Relaxed structures: ScSi

Hydrostatic pressure was applied to ScSi. The atoms and the lattice relaxed at each pressure.

ScSi (Cmcm), relaxed in MS1 (VASP):
{"group": "Cmcm", "cell": {"a": 4.032, "b": 9.928, "c": 3.654}, "sites": [["Sc", "4c", 0, 0.1399, 0.75], ["Si", "4c", 0, 0.4198, 0.75]]}

ScSi (Cmcm), relaxed in vdW-DF (SIESTA):
{"group": "Cmcm", "cell": {"a": 4.049, "b": 10.017, "c": 3.704}, "sites": [["Sc", "4c", 0, 0.1392, 0.75], ["Si", "4c", 0, 0.4175, 0.75]]}

ScSi (Cmcm), at 2 GPa, relaxed in r2SCAN (VASP):
{"group": "Cmcm", "cell": {"a": 3.975, "b": 9.846, "c": 3.641}, "sites": [["Sc", "4c", 0, 0.1393, 0.75], ["Si", "4c", 0, 0.4193, 0.75]]}

ScSi (Cmcm), at 2 GPa, relaxed in PBEsol (VASP):
{"group": "Cmcm", "cell": {"a": 3.929, "b": 9.772, "c": 3.617}, "sites": [["Sc", "4c", 0, 0.1392, 0.75], ["Si", "4c", 0, 0.4185, 0.75]]}

ScSi (Cmcm), at 2 GPa, relaxed in MS1 (VASP):
{"group": "Cmcm", "cell": {"a": 4.004, "b": 9.868, "c": 3.635}, "sites": [["Sc", "4c", 0, 0.1402, 0.75], ["Si", "4c", 0, 0.4197, 0.75]]}

ScSi (Cmcm), at 2 GPa, relaxed in vdW-DF (SIESTA):
{"group": "Cmcm", "cell": {"a": 4.019, "b": 9.953, "c": 3.68}, "sites": [["Sc", "4c", 0, 0.1394, 0.75], ["Si", "4c", 0, 0.4175, 0.75]]}

ScSi (Cmcm), at 4 GPa, relaxed in r2SCAN (VASP):
{"group": "Cmcm", "cell": {"a": 3.95, "b": 9.792, "c": 3.621}, "sites": [["Sc", "4c", 0, 0.1395, 0.75], ["Si", "4c", 0, 0.4192, 0.75]]}

ScSi (Cmcm), at 4 GPa, relaxed in PBEsol (VASP):
{"group": "Cmcm", "cell": {"a": 3.904, "b": 9.721, "c": 3.598}, "sites": [["Sc", "4c", 0, 0.1394, 0.75], ["Si", "4c", 0, 0.4184, 0.75]]}

ScSi (Cmcm), at 4 GPa, relaxed in MS1 (VASP):
{"group": "Cmcm", "cell": {"a": 3.979, "b": 9.812, "c": 3.617}, "sites": [["Sc", "4c", 0, 0.1402, 0.75], ["Si", "4c", 0, 0.4196, 0.75]]}

ScSi (Cmcm), at 4 GPa, relaxed in vdW-DF (SIESTA):
{"group": "Cmcm", "cell": {"a": 3.994, "b": 9.894, "c": 3.658}, "sites": [["Sc", "4c", 0, 0.1396, 0.75], ["Si", "4c", 0, 0.4175, 0.75]]}

ScSi (Cmcm), at 8 GPa, relaxed in r2SCAN (VASP):
{"group": "Cmcm", "cell": {"a": 3.905, "b": 9.698, "c": 3.587}, "sites": [["Sc", "4c", 0, 0.1398, 0.75], ["Si", "4c", 0, 0.4191, 0.75]]}

ScSi (Cmcm), at 8 GPa, relaxed in PBEsol (VASP):
{"group": "Cmcm", "cell": {"a": 3.859, "b": 9.629, "c": 3.565}, "sites": [["Sc", "4c", 0, 0.1397, 0.75], ["Si", "4c", 0, 0.4182, 0.75]]}

ScSi (Cmcm), at 8 GPa, relaxed in MS1 (VASP):
{"group": "Cmcm", "cell": {"a": 3.933, "b": 9.713, "c": 3.583}, "sites": [["Sc", "4c", 0, 0.1403, 0.75], ["Si", "4c", 0, 0.4194, 0.75]]}

ScSi (Cmcm), at 8 GPa, relaxed in vdW-DF (SIESTA):
{"group": "Cmcm", "cell": {"a": 3.943, "b": 9.787, "c": 3.619}, "sites": [["Sc", "4c", 0, 0.1399, 0.75], ["Si", "4c", 0, 0.4175, 0.75]]}
